Relaxed structures: Ag2BiPO6

A uniaxial stress strained Ag2BiPO6 along [0001]. Positive strain is tensile. Indices refer to the conventional cell of the ordered crystal (R3). The atoms and the rest of the lattice relaxed, so that the only stress is the imposed one.

Ag2BiPO6 (R3), unstable to distortion according to a learned potential, relaxed in LDA (Quantum ESPRESSO):
{"group": "R3", "cell": {"a": 5.257, "c": 15.107}, "sites": [["Ag", "3a", 0, 0, 0.3677], ["Ag", "3a", 0, 0, 0.6256], ["Bi", "3a", 0, 0, 0.837], ["O", "9b", 0.0792, 0.6876, 0.7662], ["O", "9b", 0.0833, 0.3968, 0.9025], ["P", "3a", 0, 0, 0.1634]]}

Ag2BiPO6 (R3), -2.4% uniaxial strain along [0001], relaxed in LDA (Quantum ESPRESSO):
{"group": "R3", "cell": {"a": 5.303, "c": 14.736}, "sites": [["Ag", "3a", 0, 0, 0.3714], ["Ag", "3a", 0, 0, 0.6167], ["Bi", "3a", 0, 0, 0.8371], ["O", "9b", 0.0811, 0.687, 0.7653], ["O", "9b", 0.0869, 0.3981, 0.9051], ["P", "3a", 0, 0, 0.1637]]}

Ag2BiPO6 (R3), -1.2% uniaxial strain along [0001], relaxed in LDA (Quantum ESPRESSO):
{"group": "R3", "cell": {"a": 5.281, "c": 14.917}, "sites": [["Ag", "3a", 0, 0, 0.3788], ["Ag", "3a", 0, 0, 0.6304], ["Bi", "3a", 0, 0, 0.1631], ["O", "9b", 0.0204, 0.7468, 0.9009], ["O", "9b", 0.0215, 0.2694, 0.7628], ["P", "3a", 0, 0, 0.8364]]}

Ag2BiPO6 (R3), +1.2% uniaxial strain along [0001], relaxed in LDA (Quantum ESPRESSO):
{"group": "R3", "cell": {"a": 5.237, "c": 15.28}, "sites": [["Ag", "3a", 0, 0, 0.3715], ["Ag", "3a", 0, 0, 0.6338], ["Bi", "3a", 0, 0, 0.163], ["O", "9b", 0.0186, 0.2703, 0.7651], ["O", "9b", 0.0211, 0.745, 0.8999], ["P", "3a", 0, 0, 0.8367]]}

Ag2BiPO6 (R3), +2.4% uniaxial strain along [0001], relaxed in LDA (Quantum ESPRESSO):
{"group": "R3", "cell": {"a": 5.217, "c": 15.461}, "sites": [["Ag", "3a", 0, 0, 0.3691], ["Ag", "3a", 0, 0, 0.6352], ["Bi", "3a", 0, 0, 0.1629], ["O", "9b", 0.0173, 0.2706, 0.766], ["O", "9b", 0.0213, 0.7442, 0.8993], ["P", "3a", 0, 0, 0.8367]]}

Ag2BiPO6 (R3), +2.4% uniaxial strain along [0001], other dimensions held, relaxed in LDA (Quantum ESPRESSO):
{"group": "R3", "cell": {"a": 5.258, "c": 15.461}, "sites": [["Ag", "3a", 0, 0, 0.3754], ["Ag", "3a", 0, 0, 0.6347], ["Bi", "3a", 0, 0, 0.1638], ["O", "9b", 0.0185, 0.7439, 0.8984], ["O", "9b", 0.0216, 0.2713, 0.765], ["P", "3a", 0, 0, 0.8358]]}
